Tetragonal Y4MnFe3Si4 from first principles

This crystal was derived from La4MnFe3Si4 (P-4m2; itself made from LaFeSi by substitution) by replacing La by Y.

How was it computed?
VASP relaxed the cell in PBEsol, with PBE PAW potentials (Si, Mn_pv, Fe, Y_sv), a 500 eV cutoff, Gaussian smearing of 0.1 eV. A copy was also relaxed with the machine-learned potential PET-OMat-S.

Computing times, on virtual CPUs of a shared server
Method | k-points | One run
PBEsol (VASP) | 8×8×2 | 2.9 min on 16 CPUs
PET-OMat-S | n/a | under 1 s on 1 CPU
One run is the wall time to compute the 12-atom cell from scratch, at fixed geometry with those k-points, plus any analysis of its bands, orbitals and charges, which differs between methods.

The density of states is a broadened average over interpolated bands, and can be 20% or more from the value at the Fermi level itself. The formation energy's elemental references include antiferromagnetic fcc Mn. Bulk Y4MnFe3Si4 was computed with parallel spins. At its relaxed geometry under PBEsol, one antiparallel start ends about 115 meV per magnetic atom higher, and no other order was tried.

Where are the atoms?
data_Y4MnFe3Si4
_symmetry_space_group_name_H-M 'P-4m2'
_symmetry_Int_Tables_number 115
_cell_length_a 3.96
_cell_length_b 3.96
_cell_length_c 13.209
_cell_angle_alpha 90
_cell_angle_beta 90
_cell_angle_gamma 90
loop_
_atom_site_label
_atom_site_fract_x
_atom_site_fract_y
_atom_site_fract_z
Si1 0.5 0 0.0883
Si2 0 0.5 0.4024
Mn1 0.5 0.5 0.5
Fe1 0 0 0
Fe2 0.5 0.5 0
Fe3 0 0 0.5
Y1 0.5 0 0.3362
Y2 0 0.5 0.1556

What does the calculation predict?
Property | Method and value
Formation energy (eV/atom) | PBEsol gives −0.683, PET-OMat-S gives −0.628
Spin moment per atom (μB) | PBEsol gives 0.19
Volume per atom (Å³) | PBEsol gives 17.26, PET-OMat-S gives 17.88
Bulk modulus (GPa) | PET-OMat-S gives 83
Density of states within 0.4 eV of E_F (states/eV per atom) | PBEsol gives 0.96

It has no band gap in PBEsol.

What is known of its stability?
At 0 K, PET-OMat-S finds no imaginary vibration in a supercell of 48 atoms.